Relaxed structures: Ti3Nb2WN6

In Ti3Nb2WN6, every Ti atom was replaced by Cr, Zr or Hf. Each began in the structure of Ti3Nb2WN6, and the atoms and the lattice relaxed within its symmetry.

Cr3Nb2WN6 (Cmmm), held on the lattice of Ti3Nb2WN6, spin-polarized, relaxed in PBEsol (Quantum ESPRESSO):
{"group": "Cmmm", "cell": {"a": 4.28, "b": 12.866, "c": 4.286}, "sites": [["Cr", "2b", 0, 0.5, 0], ["Cr", "4i", 0, 0.1667, 0], ["N", "2a", 0, 0, 0], ["N", "2c", 0, 0.5, 0.5], ["N", "4i", 0, 0.3336, 0], ["N", "4j", 0, 0.1647, 0.5], ["Nb", "4j", 0, 0.333, 0.5], ["W", "2d", 0, 0, 0.5]]}
